Relaxed structures: W3MoTe8

One point defect at a time was put into W3MoTe8: Te vacancy (site 1 of 8); Te vacancy (site 8 of 8). The perfect cell has 24 atoms. Its lattice was held, and the atoms relaxed.

A neutral Te vacancy (site 1 of 8) in W3MoTe8 (Pm), 24-atom cell, relaxed in PBE+D3(BJ) (GPAW):
23
Lattice="0 -6.9599 0 6.2758 -3.48 -0.0029 -0.0058 3.48 13.4027" pbc="T T T"
W 2.61 -5.22 0
W 2.68 -1.74 0.059
W 0.516 -7.086 0.272
W 0.516 -3.354 0.272
Te 4.294 -6.956 1.466
Te 4.294 -3.484 1.466
Te 1.035 -5.22 2.182
Te 1.177 -1.74 2.313
Te 4.216 -5.22 4.689
Te 4.214 -1.74 4.696
Te 1.1 -3.484 5.37
Te 1.1 0.005 5.37
W 3.574 -6.956 6.667
W 3.574 -3.484 6.667
Mo 5.823 -5.22 6.875
Mo 5.815 -1.74 6.896
Te 2.019 -5.22 8.203
Te 2.02 -1.74 8.205
Te 5.173 -6.947 8.858
Te 5.173 -3.493 8.858
Te 2.097 -3.509 11.437
Te 2.097 0.03 11.437
Te 5.17 -1.74 12.093

A neutral Te vacancy (site 8 of 8) in W3MoTe8 (Pm), 24-atom cell, relaxed in PBE+D3(BJ) (GPAW):
23
Lattice="0 -6.9599 0 6.2758 -3.48 -0.0029 -0.0058 3.48 13.4027" pbc="T T T"
W 2.645 -5.22 0
W 2.652 -1.74 0.021
W 0.421 -6.965 0.236
W 0.421 -3.475 0.236
Te 4.213 -6.955 1.536
Te 4.213 -3.484 1.536
Te 1.057 -5.22 2.216
Te 1.055 -1.74 2.224
Te 4.332 -1.74 4.624
Te 4.159 -5.22 4.735
Te 1.15 -3.47 5.434
Te 1.15 -0.01 5.434
W 3.631 -7.084 6.629
W 3.631 -3.356 6.629
Mo 5.746 -5.22 6.903
Mo 5.847 -1.74 6.856
Te 2.024 -1.74 8.208
Te 5.203 -6.988 8.85
Te 5.203 -3.452 8.85
Te 2.012 -3.493 11.428
Te 2.012 0.013 11.428
Te 5.13 -5.22 12.092
Te 5.128 -1.74 12.091
